Computed properties of Li2RuO3 (Immm)

This crystal was modelled from Li2TaO3 (C2/m) by rearranging the Li and Ta atoms into a pattern of space group Immm, then replacing Ta by Ru.

How was it computed?
r2SCAN: meta-GGA DFT (VASP), gave the structure
PBEsol: plane-wave DFT (VASP), relaxed for itself
PBEsol+SOC: plane-wave DFT (VASP), at the r2SCAN geometry

Computing times, on virtual CPUs of a shared AMD EPYC server
Method | k-points | One run
r2SCAN (VASP) | 14×14×14 | not given
PBEsol (VASP) | 14×14×14 | not given
PBEsol+SOC (VASP) | 14×14×14 | not given
OFR2 (VASP) | 14×14×14 | not given
LAK (VASP) | 14×14×14 | not given
PBEsol+DMFT (w2dynamics) | 14×14×14 | 8.9 min on 8 CPUs
One run is the wall time to compute the 6-atom cell from scratch, at fixed geometry with those k-points, plus any analysis of its bands, orbitals and charges, which differs between methods. DMFT's k-points and times are for primitive cells, which can have fewer atoms, and one run covers its bands and all the iterations of its loop.

r2SCAN tends to overstate a metal's moments. r2SCAN often misses the gap of magnetic compounds like this one. The density of states is a broadened average over interpolated bands, and can be 20% or more from the value at the Fermi level itself. Bulk Li2RuO3 was computed with parallel spins. At its relaxed geometry under PBEsol, one antiparallel start ends about 25 meV per magnetic atom higher, and no other order was tried. That test may not hold for r2SCAN, which finds much larger moments.

Where are the atoms?
The crystal is orthorhombic (Immm). Its primitive cell in extended XYZ format, in Å:
6
Lattice="-1.7041 0 -2.3534 -3.2143 0 2.3274 2.4592 4.5136 0.013" pbc="T T T"
Ru 0 0 0
Li 0 2.934 0
Li -2.459 1.579 -0.013
O -1.607 0 1.164
O -0.852 1.408 -1.177
O -1.607 3.105 1.164

What does the calculation predict?
Property | r2SCAN | PBEsol | PBEsol+SOC
Formation energy (eV/atom) | −1.760 | n/a | n/a
Spin moment per atom (μB) | 0.33 | 0.10 | 0.19
Volume per atom (Å³) | 8.67 | n/a | n/a
Density of states at E_F (states/eV per atom) | 0.21 | 0.42 | 0.48

It has no band gap in r2SCAN, and the states at the Fermi level are mainly Ru d and O p. Dynamical mean-field theory (PBEsol+DMFT in w2dynamics; U = 4.8 eV and J = 0.62 eV on Ru d; a static U of 8 eV on O p) describes the paramagnet at 600 K. Such results depend on U and J, and some true Mott insulators stay metals. The paramagnet is a metal whose quasiparticles are damped, so its mass enhancement is rough. It has a mass enhancement of 2.4 and unscreened d moments of up to 1.1 μB.

What has been measured?
A sample of this composition has been made, with a cell that fits C2/m (Wang et al., 2014).

What is known of its stability?
At 0 K, the machine-learned potential MACE-MPA-0 finds no imaginary vibration in a supercell of 48 atoms.